Relaxed structures: RuPt2

One point defect at a time was put into RuPt2: Ru vacancy; Pt-on-Ru antisite; Pt vacancy. The perfect cell has 27 atoms. Its lattice was held, and the atoms relaxed.

RuPt2 (Immm), relaxed in PBE (VASP):
{"group": "Immm", "cell": {"a": 2.77, "b": 3.907, "c": 8.288}, "sites": [["Pt", "4i", 0, 0, 0.3362], ["Ru", "2a", 0, 0, 0]]}

A neutral Ru vacancy in RuPt2 (Immm), 27-atom cell, relaxed in PBE (VASP):
{"group": "Immm", "cell": {"a": 8.288, "b": 8.311, "c": 11.722}, "sites": [["Pt", "4e", 0.1651, 0.5, 0.5], ["Pt", "8m", 0.1645, 0.5, 0.1701], ["Pt", "8n", 0.1649, 0.1667, 0.5], ["Pt", "16o", 0.1609, 0.1648, 0.1629], ["Ru", "4g", 0, 0.3415, 0], ["Ru", "4i", 0, 0, 0.3287], ["Ru", "8l", 0, 0.3322, 0.3337]]}

A neutral Pt-on-Ru antisite in RuPt2 (Immm), 27-atom cell, relaxed in PBE (VASP):
{"group": "Immm", "cell": {"a": 8.288, "b": 8.311, "c": 11.722}, "sites": [["Pt", "2a", 0, 0, 0], ["Pt", "4e", 0.1607, 0.5, 0.5], ["Pt", "8m", 0.164, 0.5, 0.1676], ["Pt", "8n", 0.1639, 0.1665, 0.5], ["Pt", "16o", 0.1651, 0.1681, 0.1678], ["Ru", "4g", 0, 0.3417, 0], ["Ru", "4i", 0, 0, 0.3326], ["Ru", "8l", 0, 0.3327, 0.3334]]}

A neutral Pt vacancy in RuPt2 (Immm), 27-atom cell, relaxed in PBE (VASP):
{"group": "Imm2", "cell": {"a": 8.311, "b": 11.722, "c": 8.288}, "sites": [["Pt", "2a", 0, 0, 0.6511], ["Pt", "4c", 0.1687, 0.5, 0.162], ["Pt", "4c", 0.1807, 0.5, 0.8387], ["Pt", "4d", 0, 0.3343, 0.337], ["Pt", "4d", 0, 0.3376, 0.6665], ["Pt", "8e", 0.1629, 0.164, 0.1665], ["Pt", "8e", 0.1654, 0.1676, 0.8357], ["Ru", "2a", 0, 0, 0.0063], ["Ru", "4c", 0.1751, 0.5, 0.5026], ["Ru", "4d", 0, 0.3347, 0.998], ["Ru", "8e", 0.1575, 0.1651, 0.4969]]}
